Relaxed structures: LuLaO2

Films of LuLaO2 with (11-20) faces were cut to different thicknesses. Each has the bulk's composition, and bare surfaces. Indices refer to the conventional cell of the ordered crystal (R-3m). The in-plane lattice was held at the bulk's, and all atoms relaxed.

LuLaO2 (R-3m), relaxed in PBEsol:
{"group": "R-3m", "cell": {"a": 3.374, "c": 17.675}, "sites": [["La", "3a", 0, 0, 0], ["Lu", "3b", 0, 0, 0.5], ["O", "6c", 0, 0, 0.2314]]}

LuLaO2 (R-3m), relaxed in r2SCAN+D4:
{"group": "R-3m", "cell": {"a": 3.388, "c": 18.014}, "sites": [["La", "3a", 0, 0, 0], ["Lu", "3b", 0, 0, 0.5], ["O", "6c", 0, 0, 0.2292]]}

The (11-20) surface of LuLaO2 (R-3m), 5.1 Å film, relaxed in r2SCAN:
12
Lattice="6.3369 0.0302 0 -1.8464 5.5844 0 0 0 16.374" pbc="T T F"
La -0.923 2.792 6.335
Lu 3.168 0.015 6.532
O 1.356 1.424 6.673
O 3.135 4.19 6.673
La 0 0 8.187
O 3.907 1.274 8.187
Lu 2.245 2.807 8.187
O 0.583 4.34 8.187
O 1.356 1.424 9.701
O 3.135 4.19 9.701
Lu 3.168 0.015 9.842
La -0.923 2.792 10.039

The (11-20) surface of LuLaO2 (R-3m), 5.1 Å film, relaxed in PBEsol:
12
Lattice="6.2053 0 0 -1.8346 5.5485 0 0 0 16.374" pbc="T T F"
La -0.917 2.774 6.42
Lu 3.103 0 6.541
O 1.323 1.401 6.655
O 3.048 4.147 6.655
La 0 0 8.187
O 3.875 1.278 8.187
Lu 2.185 2.774 8.187
O 0.496 4.271 8.187
O 1.323 1.401 9.719
O 3.048 4.147 9.719
Lu 3.103 0 9.833
La -0.917 2.774 9.954

The (11-20) surface of LuLaO2 (R-3m), 5.1 Å film, relaxed in r2SCAN+D4:
12
Lattice="6.3151 0.0275 0 -1.8424 5.5723 0 0 0 16.374" pbc="T T F"
La -0.921 2.786 6.332
Lu 3.158 0.014 6.53
O 1.349 1.422 6.671
O 3.124 4.178 6.671
La 0 0 8.187
O 3.897 1.271 8.187
Lu 2.236 2.8 8.187
O 0.576 4.329 8.187
O 1.349 1.422 9.703
O 3.124 4.178 9.703
Lu 3.158 0.014 9.844
La -0.921 2.786 10.042

The (11-20) surface of LuLaO2 (R-3m), 6.7 Å film, relaxed in r2SCAN:
16
Lattice="6.3369 0.0302 0 -1.8464 5.5844 0 0 0 18.061" pbc="T T F"
La -0.923 2.792 6.331
Lu 3.168 0.015 6.544
O 1.388 1.419 6.687
O 3.102 4.196 6.687
La 0 0 8.15
Lu 2.245 2.807 8.101
O 3.949 1.309 8.164
O 0.541 4.306 8.164
O 1.464 1.513 9.897
La -0.923 2.792 9.911
O 3.026 4.101 9.897
Lu 3.168 0.015 9.96
O 4.026 1.404 11.374
O 0.465 4.211 11.374
Lu 2.245 2.807 11.517
La 0 0 11.731

The (11-20) surface of LuLaO2 (R-3m), 6.7 Å film, relaxed in PBEsol:
16
Lattice="6.2053 0 0 -1.8346 5.5485 0 0 0 18.061" pbc="T T F"
La -0.917 2.774 6.405
Lu 3.103 0 6.535
O 1.332 1.406 6.673
O 3.039 4.142 6.673
Lu 2.185 2.774 8.116
La 0 0 8.16
O 3.899 1.294 8.161
O 0.471 4.255 8.161
Lu 3.103 0 9.945
O 1.389 1.481 9.9
La -0.917 2.774 9.901
O 2.982 4.068 9.9
O 3.956 1.368 11.388
O 0.415 4.18 11.388
Lu 2.185 2.774 11.526
La 0 0 11.656

The (11-20) surface of LuLaO2 (R-3m), 6.7 Å film, relaxed in r2SCAN+D4:
16
Lattice="6.3151 0.0275 0 -1.8424 5.5723 0 0 0 18.061" pbc="T T F"
La -0.921 2.786 6.326
Lu 3.158 0.014 6.54
O 1.379 1.416 6.686
O 3.094 4.184 6.686
Lu 2.236 2.8 8.103
La 0 0 8.155
O 3.938 1.304 8.165
O 0.535 4.295 8.165
O 1.456 1.509 9.896
La -0.921 2.786 9.906
O 3.017 4.091 9.896
Lu 3.158 0.014 9.958
O 4.015 1.398 11.375
O 0.458 4.202 11.375
Lu 2.236 2.8 11.521
La 0 0 11.735

The (11-20) surface of LuLaO2 (R-3m), 8.4 Å film, relaxed in r2SCAN:
20
Lattice="6.3369 0.0302 0 -1.8464 5.5844 0 0 0 19.748" pbc="T T F"
La -0.923 2.792 6.4
Lu 3.168 0.015 6.483
O 1.391 1.414 6.716
O 3.1 4.2 6.716
La 0 0 8.126
Lu 2.245 2.807 8.131
O 3.938 1.301 8.176
O 0.552 4.313 8.176
Lu 3.168 0.015 9.874
O 1.448 1.503 9.874
La -0.923 2.792 9.874
O 3.042 4.112 9.874
La 0 0 11.622
O 3.938 1.301 11.572
Lu 2.245 2.807 11.617
O 0.552 4.313 11.572
O 1.391 1.414 13.032
O 3.1 4.2 13.032
Lu 3.168 0.015 13.265
La -0.923 2.792 13.348

The (11-20) surface of LuLaO2 (R-3m), 8.4 Å film, relaxed in PBEsol:
20
Lattice="6.2053 0 0 -1.8346 5.5485 0 0 0 19.748" pbc="T T F"
Lu 3.103 0 6.481
La -0.917 2.774 6.468
O 1.334 1.394 6.699
O 3.037 4.155 6.699
La 0 0 8.145
Lu 2.185 2.774 8.135
O 3.889 1.283 8.172
O 0.482 4.266 8.172
Lu 3.103 0 9.874
O 1.384 1.48 9.874
La -0.917 2.774 9.874
O 2.987 4.068 9.874
La 0 0 11.603
O 3.889 1.283 11.576
Lu 2.185 2.774 11.613
O 0.482 4.266 11.576
O 1.334 1.394 13.049
O 3.037 4.155 13.049
Lu 3.103 0 13.267
La -0.917 2.774 13.28

The (11-20) surface of LuLaO2 (R-3m), 8.4 Å film, relaxed in r2SCAN+D4:
20
Lattice="6.3151 0.0275 0 -1.8424 5.5723 0 0 0 19.748" pbc="T T F"
La -0.921 2.786 6.4
Lu 3.158 0.014 6.483
O 1.383 1.411 6.715
O 3.089 4.188 6.715
La 0 0 8.13
Lu 2.236 2.8 8.133
O 3.926 1.297 8.178
O 0.546 4.303 8.178
Lu 3.158 0.014 9.874
O 1.441 1.499 9.874
La -0.921 2.786 9.874
O 3.032 4.101 9.874
La 0 0 11.618
O 3.926 1.297 11.57
Lu 2.236 2.8 11.615
O 0.546 4.303 11.57
O 1.383 1.411 13.034
O 3.089 4.188 13.034
Lu 3.158 0.014 13.265
La -0.921 2.786 13.348

The (11-20) surface of LuLaO2 (R-3m), 10.1 Å film, relaxed in r2SCAN:
24
Lattice="6.3369 0.0302 0 -1.8464 5.5844 0 0 0 21.4351" pbc="T T F"
La -0.923 2.792 6.366
Lu 3.168 0.015 6.502
O 1.396 1.411 6.701
O 3.095 4.204 6.701
La 0 0 8.136
Lu 2.245 2.807 8.104
O 3.936 1.302 8.184
O 0.555 4.312 8.184
Lu 3.168 0.015 9.881
O 1.461 1.517 9.89
La -0.923 2.792 9.86
O 3.029 4.098 9.89
O 3.952 1.306 11.545
O 0.538 4.309 11.545
La 0 0 11.575
Lu 2.245 2.807 11.554
Lu 3.168 0.015 13.331
O 1.478 1.52 13.251
La -0.923 2.792 13.299
O 3.012 4.095 13.251
O 4.018 1.412 14.734
O 0.473 4.203 14.734
Lu 2.245 2.807 14.933
La 0 0 15.069

The (11-20) surface of LuLaO2 (R-3m), 10.1 Å film, relaxed in PBEsol:
24
Lattice="6.2053 0 0 -1.8346 5.5485 0 0 0 21.4351" pbc="T T F"
La -0.917 2.774 6.443
Lu 3.103 0 6.501
O 1.336 1.389 6.688
O 3.035 4.159 6.688
Lu 2.185 2.774 8.114
La 0 0 8.159
O 3.89 1.286 8.18
O 0.481 4.262 8.18
Lu 3.103 0 9.878
O 1.395 1.492 9.886
La -0.917 2.774 9.865
O 2.976 4.057 9.886
O 3.893 1.283 11.549
O 0.478 4.266 11.549
La 0 0 11.57
Lu 2.185 2.774 11.557
Lu 3.103 0 13.322
O 1.398 1.488 13.255
La -0.917 2.774 13.276
O 2.972 4.06 13.255
O 3.952 1.385 14.747
O 0.419 4.164 14.747
Lu 2.185 2.774 14.934
La 0 0 14.992

The (11-20) surface of LuLaO2 (R-3m), 10.1 Å film, relaxed in r2SCAN+D4:
24
Lattice="6.3151 0.0275 0 -1.8424 5.5723 0 0 0 21.4351" pbc="T T F"
La -0.921 2.786 6.367
Lu 3.158 0.014 6.502
O 1.388 1.407 6.702
O 3.085 4.193 6.702
La 0 0 8.143
Lu 2.236 2.8 8.108
O 3.924 1.298 8.186
O 0.548 4.302 8.186
Lu 3.158 0.014 9.881
O 1.454 1.512 9.89
La -0.921 2.786 9.86
O 3.019 4.087 9.89
O 3.94 1.301 11.545
O 0.532 4.299 11.545
La 0 0 11.575
Lu 2.236 2.8 11.554
O 1.47 1.516 13.249
O 3.003 4.084 13.249
Lu 3.158 0.014 13.327
La -0.921 2.786 13.292
O 4.006 1.406 14.734
O 0.467 4.193 14.734
Lu 2.236 2.8 14.933
La 0 0 15.068
